Relaxed structures: MgScRhZn

In MgScRhZn, one Rh atom in 8 was replaced by Cu, Pd or Pt. All runs used one cell of 32 atoms, in which the atoms and the lattice relaxed.

MgScRhZn (F-43m), relaxed in vdW-DF-cx (VASP):
{"group": "F-43m", "cell": {"a": 6.399}, "sites": [["Mg", "4b", 0, 0, 0.5], ["Rh", "4d", 0.25, 0.25, 0.75], ["Sc", "4a", 0, 0, 0], ["Zn", "4c", 0.25, 0.25, 0.25]]}

MgScRhZn (F-43m), relaxed in r2SCAN+SOC (our DFT code):
{"group": "F-43m", "cell": {"a": 6.421}, "sites": [["Mg", "4b", 0, 0, 0.5], ["Rh", "4d", 0.25, 0.25, 0.75], ["Sc", "4a", 0, 0, 0], ["Zn", "4c", 0.25, 0.25, 0.25]]}

MgScRhZn (F-43m), relaxed in HSE06 (our DFT code):
{"group": "F-43m", "cell": {"a": 6.441}, "sites": [["Mg", "4b", 0, 0, 0.5], ["Rh", "4d", 0.25, 0.25, 0.75], ["Sc", "4a", 0, 0, 0], ["Zn", "4c", 0.25, 0.25, 0.25]]}

Cu substituting for Rh in MgScRhZn (F-43m), 1 in 8, relaxed in r2SCAN (our DFT code):
{"group": "F-43m", "cell": {"a": 12.846}, "sites": [["Cu", "4d", 0.25, 0.25, 0.75], ["Mg", "16e", 0.1251, 0.1251, 0.3749], ["Mg", "16e", 0.1251, 0.1251, 0.8749], ["Rh", "4c", 0.25, 0.25, 0.25], ["Rh", "24f", 0, 0, 0.2502], ["Sc", "16e", 0.1241, 0.1241, 0.6241], ["Sc", "16e", 0.1248, 0.1248, 0.1248], ["Zn", "4a", 0, 0, 0], ["Zn", "4b", 0, 0, 0.5], ["Zn", "24g", 0.0012, 0.25, 0.25]]}

Cu substituting for Rh in MgScRhZn (F-43m), 1 in 8, relaxed in PBEsol (our DFT code):
{"group": "F-43m", "cell": {"a": 12.769}, "sites": [["Cu", "4d", 0.25, 0.25, 0.75], ["Mg", "16e", 0.125, 0.125, 0.375], ["Mg", "16e", 0.1252, 0.1252, 0.8748], ["Rh", "4c", 0.25, 0.25, 0.25], ["Rh", "24f", 0, 0, 0.2502], ["Sc", "16e", 0.1241, 0.1241, 0.6241], ["Sc", "16e", 0.1248, 0.1248, 0.1248], ["Zn", "4a", 0, 0, 0], ["Zn", "4b", 0, 0, 0.5], ["Zn", "24g", 0.0012, 0.25, 0.25]]}

Cu substituting for Rh in MgScRhZn (F-43m), 1 in 8, relaxed in r2SCAN+SOC (our DFT code):
{"group": "F-43m", "cell": {"a": 12.846}, "sites": [["Cu", "4d", 0.25, 0.25, 0.75], ["Mg", "16e", 0.1251, 0.1251, 0.3749], ["Mg", "16e", 0.1252, 0.1252, 0.8748], ["Rh", "4c", 0.25, 0.25, 0.25], ["Rh", "24f", 0, 0, 0.2501], ["Sc", "16e", 0.1241, 0.1241, 0.6241], ["Sc", "16e", 0.1248, 0.1248, 0.1248], ["Zn", "4a", 0, 0, 0], ["Zn", "4b", 0, 0, 0.5], ["Zn", "24g", 0.0012, 0.25, 0.25]]}

Cu substituting for Rh in MgScRhZn (F-43m), 1 in 8, relaxed in HSE06 (our DFT code):
{"group": "F-43m", "cell": {"a": 12.895}, "sites": [["Cu", "4d", 0.25, 0.25, 0.75], ["Mg", "16e", 0.1248, 0.1248, 0.8752], ["Mg", "16e", 0.1252, 0.1252, 0.3748], ["Rh", "4c", 0.25, 0.25, 0.25], ["Rh", "24f", 0, 0, 0.2502], ["Sc", "16e", 0.1232, 0.1232, 0.6232], ["Sc", "16e", 0.1248, 0.1248, 0.1248], ["Zn", "4a", 0, 0, 0], ["Zn", "4b", 0, 0, 0.5], ["Zn", "24g", 0.0012, 0.25, 0.25]]}

Pd substituting for Rh in MgScRhZn (F-43m), 1 in 8, relaxed in r2SCAN (our DFT code):
{"group": "F-43m", "cell": {"a": 12.863}, "sites": [["Mg", "16e", 0.1245, 0.1245, 0.8755], ["Mg", "16e", 0.1252, 0.1252, 0.3748], ["Pd", "4d", 0.25, 0.25, 0.75], ["Rh", "4c", 0.25, 0.25, 0.25], ["Rh", "24f", 0, 0, 0.2503], ["Sc", "16e", 0.1234, 0.1234, 0.6234], ["Sc", "16e", 0.1249, 0.1249, 0.1249], ["Zn", "4a", 0, 0, 0], ["Zn", "4b", 0, 0, 0.5], ["Zn", "24g", 0.0013, 0.25, 0.25]]}

Pd substituting for Rh in MgScRhZn (F-43m), 1 in 8, relaxed in PBEsol (our DFT code):
{"group": "F-43m", "cell": {"a": 12.785}, "sites": [["Mg", "16e", 0.1246, 0.1246, 0.8754], ["Mg", "16e", 0.1252, 0.1252, 0.3748], ["Pd", "4d", 0.25, 0.25, 0.75], ["Rh", "4c", 0.25, 0.25, 0.25], ["Rh", "24f", 0, 0, 0.2503], ["Sc", "16e", 0.1235, 0.1235, 0.6235], ["Sc", "16e", 0.1249, 0.1249, 0.1249], ["Zn", "4a", 0, 0, 0], ["Zn", "4b", 0, 0, 0.5], ["Zn", "24g", 0.0011, 0.25, 0.25]]}

Pd substituting for Rh in MgScRhZn (F-43m), 1 in 8, relaxed in r2SCAN+SOC (our DFT code):
{"group": "F-43m", "cell": {"a": 12.862}, "sites": [["Mg", "16e", 0.1245, 0.1245, 0.8755], ["Mg", "16e", 0.1252, 0.1252, 0.3748], ["Pd", "4d", 0.25, 0.25, 0.75], ["Rh", "4c", 0.25, 0.25, 0.25], ["Rh", "24f", 0, 0, 0.2503], ["Sc", "16e", 0.1235, 0.1235, 0.6235], ["Sc", "16e", 0.1249, 0.1249, 0.1249], ["Zn", "4a", 0, 0, 0], ["Zn", "4b", 0, 0, 0.5], ["Zn", "24g", 0.0013, 0.25, 0.25]]}

Pd substituting for Rh in MgScRhZn (F-43m), 1 in 8, relaxed in HSE06 (our DFT code):
{"group": "F-43m", "cell": {"a": 12.906}, "sites": [["Mg", "16e", 0.1245, 0.1245, 0.8755], ["Mg", "16e", 0.1253, 0.1253, 0.3747], ["Pd", "4d", 0.25, 0.25, 0.75], ["Rh", "4c", 0.25, 0.25, 0.25], ["Rh", "24f", 0, 0, 0.2503], ["Sc", "16e", 0.1231, 0.1231, 0.6231], ["Sc", "16e", 0.125, 0.125, 0.125], ["Zn", "4a", 0, 0, 0], ["Zn", "4b", 0, 0, 0.5], ["Zn", "24g", 0.0015, 0.25, 0.25]]}

Pt substituting for Rh in MgScRhZn (F-43m), 1 in 8, relaxed in r2SCAN (our DFT code):
{"group": "F-43m", "cell": {"a": 12.856}, "sites": [["Mg", "16e", 0.1247, 0.1247, 0.8753], ["Mg", "16e", 0.1249, 0.1249, 0.3751], ["Pt", "4d", 0.25, 0.25, 0.75], ["Rh", "4c", 0.25, 0.25, 0.25], ["Rh", "24f", 0, 0, 0.2501], ["Sc", "16e", 0.1244, 0.1244, 0.6244], ["Sc", "16e", 0.1247, 0.1247, 0.1247], ["Zn", "4a", 0, 0, 0], ["Zn", "4b", 0, 0, 0.5], ["Zn", "24g", 0.002, 0.25, 0.25]]}

Pt substituting for Rh in MgScRhZn (F-43m), 1 in 8, relaxed in PBEsol (our DFT code):
{"group": "F-43m", "cell": {"a": 12.78}, "sites": [["Mg", "16e", 0.1246, 0.1246, 0.8754], ["Mg", "16e", 0.1249, 0.1249, 0.3751], ["Pt", "4d", 0.25, 0.25, 0.75], ["Rh", "4c", 0.25, 0.25, 0.25], ["Rh", "24f", 0, 0, 0.2501], ["Sc", "16e", 0.1243, 0.1243, 0.6243], ["Sc", "16e", 0.1248, 0.1248, 0.1248], ["Zn", "4a", 0, 0, 0], ["Zn", "4b", 0, 0, 0.5], ["Zn", "24g", 0.0016, 0.25, 0.25]]}

Pt substituting for Rh in MgScRhZn (F-43m), 1 in 8, relaxed in vdW-DF-cx (VASP):
{"group": "F-43m", "cell": {"a": 12.813}, "sites": [["Mg", "16e", 0.1246, 0.1246, 0.8754], ["Mg", "16e", 0.1249, 0.1249, 0.3751], ["Pt", "4d", 0.25, 0.25, 0.75], ["Rh", "4c", 0.25, 0.25, 0.25], ["Rh", "24f", 0, 0, 0.2501], ["Sc", "16e", 0.1243, 0.1243, 0.6243], ["Sc", "16e", 0.1248, 0.1248, 0.1248], ["Zn", "4a", 0, 0, 0], ["Zn", "4b", 0, 0, 0.5], ["Zn", "24g", 0.0016, 0.25, 0.25]]}

Pt substituting for Rh in MgScRhZn (F-43m), 1 in 8, relaxed in r2SCAN+SOC (our DFT code):
{"group": "F-43m", "cell": {"a": 12.854}, "sites": [["Mg", "16e", 0.1248, 0.1248, 0.8752], ["Mg", "16e", 0.1248, 0.1248, 0.3752], ["Pt", "4d", 0.25, 0.25, 0.75], ["Rh", "4c", 0.25, 0.25, 0.25], ["Rh", "24f", 0, 0, 0.25], ["Sc", "16e", 0.1245, 0.1245, 0.6245], ["Sc", "16e", 0.1248, 0.1248, 0.1248], ["Zn", "4a", 0, 0, 0], ["Zn", "4b", 0, 0, 0.5], ["Zn", "24g", 0.002, 0.25, 0.25]]}

Pt substituting for Rh in MgScRhZn (F-43m), 1 in 8, relaxed in HSE06 (our DFT code):
{"group": "F-43m", "cell": {"a": 12.896}, "sites": [["Mg", "16e", 0.1246, 0.1246, 0.8754], ["Mg", "16e", 0.1249, 0.1249, 0.3751], ["Pt", "4d", 0.25, 0.25, 0.75], ["Rh", "4c", 0.25, 0.25, 0.25], ["Rh", "24f", 0, 0, 0.2501], ["Sc", "16e", 0.1242, 0.1242, 0.6242], ["Sc", "16e", 0.1248, 0.1248, 0.1248], ["Zn", "4a", 0, 0, 0], ["Zn", "4b", 0, 0, 0.5], ["Zn", "24g", 0.0017, 0.25, 0.25]]}
